Relaxed structures: Ca6InO8

One point defect at a time was put into Ca6InO8: Ca interstitial; B interstitial; Kr interstitial. The perfect cell has 30 atoms. Its lattice was held, and the atoms relaxed.

Ca6InO8 (Fm-3m), relaxed in r2SCAN:
{"group": "Fm-3m", "cell": {"a": 9.538}, "sites": [["Ca", "24d", 0, 0.25, 0.25], ["In", "4a", 0, 0, 0], ["O", "8c", 0.25, 0.25, 0.25], ["O", "24e", 0, 0, 0.2278]]}

Ca6InO8 (Fm-3m), relaxed in PBEsol:
{"group": "Fm-3m", "cell": {"a": 9.488}, "sites": [["Ca", "24d", 0, 0.25, 0.25], ["In", "4a", 0, 0, 0], ["O", "8c", 0.25, 0.25, 0.25], ["O", "24e", 0, 0, 0.2291]]}

A neutral Ca interstitial in Ca6InO8 (Fm-3m), 30-atom cell, relaxed in r2SCAN:
{"group": "P4/mmm", "cell": {"a": 6.744, "c": 9.538}, "sites": [["Ca", "1b", 0, 0, 0.5], ["Ca", "2e", 0, 0.5, 0.5], ["Ca", "2f", 0, 0.5, 0], ["Ca", "8r", 0.2532, 0.2532, 0.2436], ["In", "1a", 0, 0, 0], ["In", "1d", 0.5, 0.5, 0.5], ["O", "2g", 0, 0, 0.2516], ["O", "2h", 0.5, 0.5, 0.2796], ["O", "4i", 0, 0.5, 0.2491], ["O", "4j", 0.2266, 0.2266, 0], ["O", "4k", 0.2539, 0.2539, 0.5]]}

A neutral Ca interstitial in Ca6InO8 (Fm-3m), 30-atom cell, relaxed in PBEsol:
{"group": "P4/mmm", "cell": {"a": 6.709, "c": 9.488}, "sites": [["Ca", "1b", 0, 0, 0.5], ["Ca", "2e", 0, 0.5, 0.5], ["Ca", "2f", 0, 0.5, 0], ["Ca", "8r", 0.253, 0.253, 0.2438], ["In", "1a", 0, 0, 0], ["In", "1d", 0.5, 0.5, 0.5], ["O", "2g", 0, 0, 0.2526], ["O", "2h", 0.5, 0.5, 0.2784], ["O", "4i", 0, 0.5, 0.249], ["O", "4j", 0.228, 0.228, 0], ["O", "4k", 0.2527, 0.2527, 0.5]]}

A neutral B interstitial in Ca6InO8 (Fm-3m), 30-atom cell, relaxed in r2SCAN:
31
Lattice="0 4.769 -4.769 0 4.769 4.769 9.538 0 0" pbc="T T T"
O 2.254 4.749 -4.741
O 9.468 4.786 -2.636
Ca 4.771 2.482 -2.473
Ca 0.007 2.414 -2.406
O 2.406 2.382 -2.374
O 7.147 2.419 -2.41
Ca 2.377 4.769 -2.365
Ca 7.144 4.813 -2.395
Ca 0.013 7.146 -2.368
Ca 4.794 7.132 -2.355
O 4.764 4.751 -2.163
B 5.417 0.56 -0.552
O 6.667 0.097 -0.089
In 0.147 0.011 -0.002
O 4.904 1.746 -0.044
O 9.527 2.158 -0.007
Ca 2.39 2.358 0.008
Ca 7.275 2.521 -0.02
O 2.547 4.742 0.036
In 4.76 4.806 -0.028
O 7.019 4.818 -0.041
O 4.764 6.94 0.026
Ca 2.377 7.142 0.008
Ca 7.144 7.172 -0.036
O 9.468 7.414 -0.008
O 7.16 2.43 2.347
Ca 7.275 4.798 2.256
O 2.422 2.391 2.386
Ca 2.39 4.769 2.42
O 9.527 4.784 2.62
O 4.904 4.821 3.031

A neutral B interstitial in Ca6InO8 (Fm-3m), 30-atom cell, relaxed in PBEsol:
31
Lattice="0 4.7442 -4.7442 0 4.7442 4.7442 9.4884 0 0" pbc="T T T"
O 2.256 4.723 -4.715
O 9.419 4.76 -2.608
Ca 4.746 2.471 -2.463
Ca 0.008 2.401 -2.393
O 2.391 2.371 -2.362
O 7.11 2.405 -2.397
Ca 2.367 4.744 -2.352
Ca 7.109 4.787 -2.381
Ca 0.014 7.108 -2.355
Ca 4.769 7.093 -2.341
O 4.74 4.729 -2.165
B 5.381 0.559 -0.551
O 6.631 0.094 -0.086
In 0.147 0.009 -0.001
O 4.867 1.751 -0.043
O 9.478 2.158 -0.006
Ca 2.376 2.345 0.008
Ca 7.236 2.504 -0.019
O 2.528 4.713 0.04
In 4.738 4.778 -0.025
O 6.994 4.79 -0.037
O 4.74 6.917 0.024
Ca 2.367 7.105 0.008
Ca 7.109 7.133 -0.034
O 9.419 7.361 -0.007
Ca 7.236 4.772 2.248
O 7.123 2.416 2.337
O 2.409 2.378 2.375
Ca 2.376 4.745 2.407
O 9.478 4.758 2.594
O 4.867 4.795 3.001

A neutral Kr interstitial in Ca6InO8 (Fm-3m), 30-atom cell, relaxed in r2SCAN:
{"group": "P4/mmm", "cell": {"a": 6.744, "c": 9.538}, "sites": [["Ca", "2e", 0, 0.5, 0.5], ["Ca", "2f", 0, 0.5, 0], ["Ca", "8r", 0.2548, 0.2548, 0.2434], ["In", "1a", 0, 0, 0], ["In", "1d", 0.5, 0.5, 0.5], ["Kr", "1b", 0, 0, 0.5], ["O", "2g", 0, 0, 0.2208], ["O", "2h", 0.5, 0.5, 0.268], ["O", "4i", 0, 0.5, 0.251], ["O", "4j", 0.2301, 0.2301, 0], ["O", "4k", 0.2789, 0.2789, 0.5]]}

A neutral Kr interstitial in Ca6InO8 (Fm-3m), 30-atom cell, relaxed in PBEsol:
{"group": "P4/mmm", "cell": {"a": 6.709, "c": 9.488}, "sites": [["Ca", "2e", 0, 0.5, 0.5], ["Ca", "2f", 0, 0.5, 0], ["Ca", "8r", 0.2547, 0.2547, 0.2433], ["In", "1a", 0, 0, 0], ["In", "1d", 0.5, 0.5, 0.5], ["Kr", "1b", 0, 0, 0.5], ["O", "2g", 0, 0, 0.2229], ["O", "2h", 0.5, 0.5, 0.2675], ["O", "4i", 0, 0.5, 0.2508], ["O", "4j", 0.2311, 0.2311, 0], ["O", "4k", 0.277, 0.277, 0.5]]}
